Trigonal HfZr2C2N from first principles

The starting structure is that of ZrC (Fm-3m), with 1/3 of the C replaced by N and 1/3 of the Zr replaced by Hf in one ordered arrangement.

The geometry is from PBEsol (VASP, 520 eV cutoff) under symmetry constraints. Values from the machine-learned potential PET-OMAD-S follow a separate relaxation.

Computing times, on virtual CPUs of a shared server
Method | k-points | One run
PBEsol (VASP) | 12×12×4 | 59 s on 1 CPU
TPSS (VASP) | 12×12×4 | 3.1 min on 1 CPU
PET-OMAD-S | n/a | under 1 s on 1 CPU
One run is the wall time to compute the 6-atom cell from scratch, at fixed geometry with those k-points, plus any analysis of its bands, orbitals and charges, which differs between methods.

The formation energy's elemental references include diamond-cubic C. The plasma energy is the unscreened one, from the bands' slopes on the Fermi surface, which was sampled on a fine grid of its own, and not on the k-mesh. It is not the plasmon's energy, which is shifted by transitions between bands. Among metals that have been measured, Drude fits to optical data mostly come within 10% of such values for simple and noble metals. They are up to about 40% lower for transition metals and their compounds, and lower still for strongly correlated ones. The mean over directions is a root mean square. Spin-orbit coupling can matter with Hf: in tests on metals with 5d elements, it lowered the plasma energy by 5% typically and 17% at most. The product ρλ of resistivity and mean free path follows from the Fermi surface alone, which was sampled on a fine grid of its own, and not on the k-mesh. It assumes one mean free path λ for all electrons, and gives neither ρ nor λ by itself. The smaller it is, the less resistivity a thin film's or wire's surfaces add. As a guide to real films it is rough: among metals that have been measured, fits to resistivity against thickness match it for some, and are larger for most, at times tenfold. The mean over directions is a harmonic one, and can be far from the value in any one direction: here the values in the basal plane and along c differ by a factor of up to 1.8. Spin-orbit coupling can matter with Hf: in tests on W and Pt, it raised ρλ by 10 to 25%.

{"space_group": "P3m1 (No. 156)", "abc_angstrom": [3.264, 3.264, 7.996], "angles": [90, 90, 120], "sites": [["C", "1a", 0, 0, 0.5086], ["C", "1c", 0.6667, 0.3333, 0.162], ["N", "1b", 0.3333, 0.6667, 0.8293], ["Zr", "1a", 0, 0, 0.0022], ["Zr", "1b", 0.3333, 0.6667, 0.3341], ["Hf", "1c", 0.6667, 0.3333, 0.6639]]}

Formation energy (eV/atom): PBEsol gives −1.341, PET-OMAD-S gives −1.353
Volume per atom (Å³): PBEsol gives 12.30, PET-OMAD-S gives 12.27
Drude plasma energy (mean over directions), in eV: PBEsol gives 5.22
Resistivity times mean free path, ρλ (mean over directions), in 10⁻¹⁶ Ω m²: PBEsol gives 15.5

It has no band gap in PBEsol.

At 0 K, PET-OMAD-S finds no imaginary vibration in a supercell of 24 atoms.